Relaxed structures: Cd2Zn3S3Se2

In Cd2Zn3S3Se2, every Cd atom was replaced by Be, Mg or Hg. Each began in the structure of Cd2Zn3S3Se2, and the atoms and the lattice relaxed within its symmetry.

Cd2Zn3S3Se2 (R3m), relaxed in r2SCAN (our DFT code):
{"group": "R3m", "cell": {"a": 4.003, "c": 49.855}, "sites": [["Cd", "3a", 0, 0, 0.0052], ["Cd", "3a", 0, 0, 0.8634], ["S", "3a", 0, 0, 0.0559], ["S", "3a", 0, 0, 0.5105], ["S", "3a", 0, 0, 0.7833], ["Se", "3a", 0, 0, 0.3153], ["Se", "3a", 0, 0, 0.9164], ["Zn", "3a", 0, 0, 0.2663], ["Zn", "3a", 0, 0, 0.4638], ["Zn", "3a", 0, 0, 0.7365]]}

Cd2Zn3S3Se2 (R3m), relaxed in PBEsol (our DFT code):
{"group": "R3m", "cell": {"a": 3.974, "c": 49.479}, "sites": [["Cd", "3a", 0, 0, 0.0054], ["Cd", "3a", 0, 0, 0.8634], ["S", "3a", 0, 0, 0.0559], ["S", "3a", 0, 0, 0.5106], ["S", "3a", 0, 0, 0.7833], ["Se", "3a", 0, 0, 0.3153], ["Se", "3a", 0, 0, 0.9163], ["Zn", "3a", 0, 0, 0.2663], ["Zn", "3a", 0, 0, 0.4638], ["Zn", "3a", 0, 0, 0.7364]]}

Cd2Zn3S3Se2 (R3m), relaxed in AM05 (SIESTA):
{"group": "R3m", "cell": {"a": 4.014, "c": 49.808}, "sites": [["Cd", "3a", 0, 0, 0.0054], ["Cd", "3a", 0, 0, 0.8631], ["S", "3a", 0, 0, 0.0559], ["S", "3a", 0, 0, 0.5108], ["S", "3a", 0, 0, 0.7835], ["Se", "3a", 0, 0, 0.3156], ["Se", "3a", 0, 0, 0.916], ["Zn", "3a", 0, 0, 0.2663], ["Zn", "3a", 0, 0, 0.4638], ["Zn", "3a", 0, 0, 0.7364]]}

Be2Zn3S3Se2 (R3m), relaxed in r2SCAN (our DFT code):
{"group": "R3m", "cell": {"a": 3.745, "c": 46.128}, "sites": [["Be", "3a", 0, 0, 0.1354], ["Be", "3a", 0, 0, 0.9974], ["S", "3a", 0, 0, 0.2173], ["S", "3a", 0, 0, 0.4819], ["S", "3a", 0, 0, 0.9521], ["Se", "3a", 0, 0, 0.0873], ["Se", "3a", 0, 0, 0.6797], ["Zn", "3a", 0, 0, 0.2675], ["Zn", "3a", 0, 0, 0.5325], ["Zn", "3a", 0, 0, 0.7324]]}

Be2Zn3S3Se2 (R3m), relaxed in PBEsol (our DFT code):
{"group": "R3m", "cell": {"a": 3.721, "c": 45.839}, "sites": [["Be", "3a", 0, 0, 0.0026], ["Be", "3a", 0, 0, 0.8644], ["S", "3a", 0, 0, 0.0479], ["S", "3a", 0, 0, 0.5182], ["S", "3a", 0, 0, 0.7828], ["Se", "3a", 0, 0, 0.3204], ["Se", "3a", 0, 0, 0.9126], ["Zn", "3a", 0, 0, 0.2677], ["Zn", "3a", 0, 0, 0.4676], ["Zn", "3a", 0, 0, 0.7325]]}

Mg2Zn3S3Se2 (R3m), relaxed in r2SCAN (our DFT code):
{"group": "R3m", "cell": {"a": 3.962, "c": 48.739}, "sites": [["Mg", "3a", 0, 0, 0.0039], ["Mg", "3a", 0, 0, 0.8627], ["S", "3a", 0, 0, 0.0543], ["S", "3a", 0, 0, 0.5127], ["S", "3a", 0, 0, 0.7836], ["Se", "3a", 0, 0, 0.3168], ["Se", "3a", 0, 0, 0.9156], ["Zn", "3a", 0, 0, 0.2666], ["Zn", "3a", 0, 0, 0.4648], ["Zn", "3a", 0, 0, 0.7356]]}

Mg2Zn3S3Se2 (R3m), relaxed in PBEsol (our DFT code):
{"group": "R3m", "cell": {"a": 3.941, "c": 48.605}, "sites": [["Mg", "3a", 0, 0, 0.0042], ["Mg", "3a", 0, 0, 0.8626], ["S", "3a", 0, 0, 0.0547], ["S", "3a", 0, 0, 0.5124], ["S", "3a", 0, 0, 0.7836], ["Se", "3a", 0, 0, 0.3166], ["Se", "3a", 0, 0, 0.9156], ["Zn", "3a", 0, 0, 0.2666], ["Zn", "3a", 0, 0, 0.4646], ["Zn", "3a", 0, 0, 0.7358]]}

Hg2Zn3S3Se2 (R3m), relaxed in r2SCAN (our DFT code):
{"group": "R3m", "cell": {"a": 4.007, "c": 50.166}, "sites": [["Hg", "3a", 0, 0, 0.0061], ["Hg", "3a", 0, 0, 0.8641], ["S", "3a", 0, 0, 0.0562], ["S", "3a", 0, 0, 0.5098], ["S", "3a", 0, 0, 0.783], ["Se", "3a", 0, 0, 0.3147], ["Se", "3a", 0, 0, 0.9165], ["Zn", "3a", 0, 0, 0.2661], ["Zn", "3a", 0, 0, 0.4636], ["Zn", "3a", 0, 0, 0.7366]]}

Hg2Zn3S3Se2 (R3m), relaxed in PBEsol (our DFT code):
{"group": "R3m", "cell": {"a": 3.983, "c": 49.755}, "sites": [["Hg", "3a", 0, 0, 0.1361], ["Hg", "3a", 0, 0, 0.9938], ["S", "3a", 0, 0, 0.2169], ["S", "3a", 0, 0, 0.49], ["S", "3a", 0, 0, 0.9438], ["Se", "3a", 0, 0, 0.0836], ["Se", "3a", 0, 0, 0.6852], ["Zn", "3a", 0, 0, 0.2635], ["Zn", "3a", 0, 0, 0.5365], ["Zn", "3a", 0, 0, 0.7339]]}

Hg2Zn3S3Se2 (R3m), relaxed in AM05 (SIESTA):
{"group": "R3m", "cell": {"a": 4.027, "c": 50.114}, "sites": [["Hg", "3a", 0, 0, 0.0062], ["Hg", "3a", 0, 0, 0.8632], ["S", "3a", 0, 0, 0.0564], ["S", "3a", 0, 0, 0.5102], ["S", "3a", 0, 0, 0.7833], ["Se", "3a", 0, 0, 0.3152], ["Se", "3a", 0, 0, 0.916], ["Zn", "3a", 0, 0, 0.2661], ["Zn", "3a", 0, 0, 0.4635], ["Zn", "3a", 0, 0, 0.7367]]}

Mg2Zn3S3Se2 (R3m), held on the lattice of Cd2Zn3S3Se2, relaxed in r2SCAN (our DFT code):
{"group": "R3m", "cell": {"a": 4.003, "c": 49.857}, "sites": [["Mg", "3a", 0, 0, 0.0039], ["Mg", "3a", 0, 0, 0.8627], ["S", "3a", 0, 0, 0.0542], ["S", "3a", 0, 0, 0.5125], ["S", "3a", 0, 0, 0.7834], ["Se", "3a", 0, 0, 0.3167], ["Se", "3a", 0, 0, 0.9156], ["Zn", "3a", 0, 0, 0.2668], ["Zn", "3a", 0, 0, 0.4649], ["Zn", "3a", 0, 0, 0.7359]]}

Mg2Zn3S3Se2 (R3m), held on the lattice of Cd2Zn3S3Se2, relaxed in PBEsol (our DFT code):
{"group": "R3m", "cell": {"a": 3.974, "c": 49.479}, "sites": [["Mg", "3a", 0, 0, 0.0042], ["Mg", "3a", 0, 0, 0.8627], ["S", "3a", 0, 0, 0.0545], ["S", "3a", 0, 0, 0.5122], ["S", "3a", 0, 0, 0.7835], ["Se", "3a", 0, 0, 0.3165], ["Se", "3a", 0, 0, 0.9157], ["Zn", "3a", 0, 0, 0.2668], ["Zn", "3a", 0, 0, 0.4647], ["Zn", "3a", 0, 0, 0.736]]}
